Relaxed structures: TiTaRuCo

Films of TiTaRuCo with (110) faces were cut to different thicknesses. Each has the bulk's composition, and bare surfaces. The in-plane lattice was held at the bulk's, and all atoms relaxed.

The (110) surface of TiTaRuCo (P4mm), 4.3 Å film, spin-polarized, relaxed in PBEsol (VASP):
8
Lattice="6.103 0 0 0 4.2978 0 0 0 15.1489" pbc="T T F"
Ta 3.068 2.149 6.482
Ti 6.09 2.149 6.501
Ru 1.53 0 6.624
Co 4.57 0 6.794
Co 4.57 2.149 8.355
Ru 1.53 2.149 8.525
Ti 6.09 0 8.647
Ta 3.068 0 8.667

The (110) surface of TiTaRuCo (P4mm), 6.4 Å film, spin-polarized, relaxed in PBEsol (VASP):
12
Lattice="6.103 0 0 0 4.2978 0 0 0 17.2978" pbc="T T F"
Ti 6.091 2.149 6.447
Ta 3.052 2.149 6.459
Ru 1.519 0 6.609
Co 4.589 0 6.741
Ta 3.098 0 8.649
Ti 6.071 0 8.649
Ru 1.515 2.149 8.649
Co 4.586 2.149 8.649
Co 4.589 0 10.556
Ru 1.519 0 10.689
Ta 3.052 2.149 10.839
Ti 6.091 2.149 10.851

The (110) surface of TiTaRuCo (P4mm), 8.6 Å film, spin-polarized, relaxed in PBEsol (VASP):
16
Lattice="6.103 0 0 0 4.2978 0 0 0 19.4467" pbc="T T F"
Ti 6.098 2.149 6.426
Ta 3.049 2.149 6.457
Ru 1.516 0 6.604
Co 4.594 0 6.748
Ta 3.093 0 8.63
Ti 6.065 0 8.623
Ru 1.496 2.149 8.632
Co 4.604 2.149 8.603
Ru 1.496 0 10.815
Co 4.604 0 10.844
Ta 3.093 2.149 10.817
Ti 6.065 2.149 10.824
Co 4.594 2.149 12.699
Ru 1.516 2.149 12.843
Ta 3.049 0 12.989
Ti 6.098 0 13.02
